Tm3Mn4Si4 (Immm)

The starting structure is that of Y3Cu4Ge4 (Immm), with Y replaced by Tm, Cu replaced by Mn, and Ge replaced by Si.

Method
VASP relaxed the atoms and the lattice in PBE, with PBE PAW potentials (Si, Mn_pv, Tm_3), a 520 eV cutoff, Gaussian smearing of 0.1 eV and 7×7×7 k-points along the computed cell's own vectors. The spins are collinear and spin–orbit coupling is left out, so no moment has an orbital part. An atom's moment is the part within a sphere round it, so the atoms' moments needn't add up to the cell's. In a test, such moments on V to Ni lay typically 0.2 to 0.4 μB from measured ordered moments. In a test, a search of spin orders like the one below ended with antiparallel spins for three in four known antiferromagnets, and with parallel ones for seven in eight ferromagnets.

Computing times, on virtual CPUs of a shared server
Method | k-points | Work | Runs | Total CPU time
PBE (VASP) | 7×7×7 | 1 cell of 11 atoms, relaxed | 8 | 6.6 h
A total includes any relaxation, mostly from another method's geometry, and further runs for band edges, spin states, other properties or references, whose cells and meshes can differ.

The 4f electrons of Tm are frozen in the core, as in Tm³⁺, so no computed moment includes theirs. By Hund's rules the free ion has 7 μB, from spin and orbit together, and a crystal's field can lower that. The PBE formation energy is against the pure elements, each relaxed by the same method, and has no fitted corrections. In a test on known compounds, such values lay typically 0.05 eV per atom from measured enthalpies, and over 0.18 in one case of ten. It doesn't show whether the crystal is stable against other compounds.

Structure
The crystal is orthorhombic, Immm (No. 71), with a = 3.999 Å, b = 6.811 Å, c = 13.291 Å. These and the sites are of the conventional cell, and the computed one has 11 atoms.

Element | Site | Position | Spin moment in PBE, without the 4f electrons of Tm (μB)
Si | 4j | 0, 1/2, 0.2221 | −0.08
Si | 4h | 1/2, 0.1910, 0 | −0.04
Mn | 8l | 0, 0.1880, 0.3230 | 2.27
Tm | 2d | 0, 1/2, 0 | −0.15
Tm | 4i | 0, 0, 0.1247 | 0.05

Results
Property | Method and value
Net spin moment of the 11-atom cell, without the 4f electrons of Tm | PBE gives 9.00 μB
Formation energy | PBE gives −0.524 eV/atom
Volume | PBE gives 16.46 Å³ per atom

In PBE the state given has parallel spins, and no gap or one of under 0.1 eV. Its spins started with sizes of 4 μB on Mn. The crystal was first relaxed from a start with parallel spins, and two other patterns of signs were then tried at that geometry. The first state is the one given. The nearest other had antiparallel spins that cancel, and lay 1 meV per atom of Mn above it. So small a difference leaves the true order open. The relaxation kept the symmetry of the atoms and their starting spins. Any distortions of under 0.02 Å were then averaged out.